Relaxed structures: Mo2SeTe3

In Mo2SeTe3, one Te atom in 12 (site 1 of 3) was replaced by P or Sb. All runs used one cell of 24 atoms, in which the atoms and the lattice relaxed.

P substituting for Te (site 1 of 3) in Mo2SeTe3 (Pmm2), 1 in 12, relaxed in rev-vdW-DF2 (VASP):
24
Lattice="-3.4655 -0.0371 -5.9964 3.4655 -0.0371 -5.9964 0 -13.6577 -0.0929" pbc="T T T"
Te 0 -8.666 -11.059
Te 0 -5.065 -11.074
Mo 0 -0.152 -10.979
Se -1.74 -8.499 -8.052
Se 1.74 -8.499 -8.052
Se -1.727 -5.19 -8.064
Se 1.727 -5.19 -8.064
Mo -1.668 -0.136 -7.927
Mo 1.668 -0.136 -7.927
Te 0 -11.842 -7.079
Mo 0 -6.848 -7.14
P 0 -1.547 -6.952
Te 0 -8.634 -5.063
Te 0 -5.008 -5.115
Mo 0 -0.112 -5.04
Te -1.738 -11.936 -4.071
Te 1.738 -11.936 -4.071
Mo -1.725 -6.81 -3.999
Mo 1.725 -6.81 -3.999
Te -1.724 -1.92 -3.953
Te 1.724 -1.92 -3.953
Te 0 -11.906 -1.084
Mo 0 -6.793 -1.139
Te 0 -1.912 -0.985

Sb substituting for Te (site 1 of 3) in Mo2SeTe3 (Pmm2), 1 in 12, relaxed in rev-vdW-DF2 (VASP) (doubtful):
24
Lattice="-3.4709 0.0003 -5.9984 3.4709 0.0003 -5.9984 0 -13.791 0.0012" pbc="T T T"
Te 0 -8.68 -10.99
Te 0 -5.066 -10.989
Mo 0 -0.026 -11.037
Se -1.735 -8.527 -7.975
Se 1.735 -8.527 -7.975
Se -1.734 -5.221 -7.975
Se 1.734 -5.221 -7.975
Mo -1.722 -0.01 -7.974
Mo 1.722 -0.01 -7.974
Mo 0 -6.871 -7.052
Te 0 -11.938 -7.018
Sb 0 -1.972 -7.019
Mo 0 -0.009 -5.062
Te 0 -8.681 -4.992
Te 0 -5.066 -4.993
Te -1.733 -11.986 -4.007
Te 1.733 -11.986 -4.007
Te -1.734 -1.833 -4.008
Te 1.734 -1.833 -4.008
Mo -1.735 -6.873 -3.915
Mo 1.735 -6.873 -3.915
Mo 0 -6.872 -1.055
Te 0 -11.949 -1.018
Te 0 -1.873 -1.019
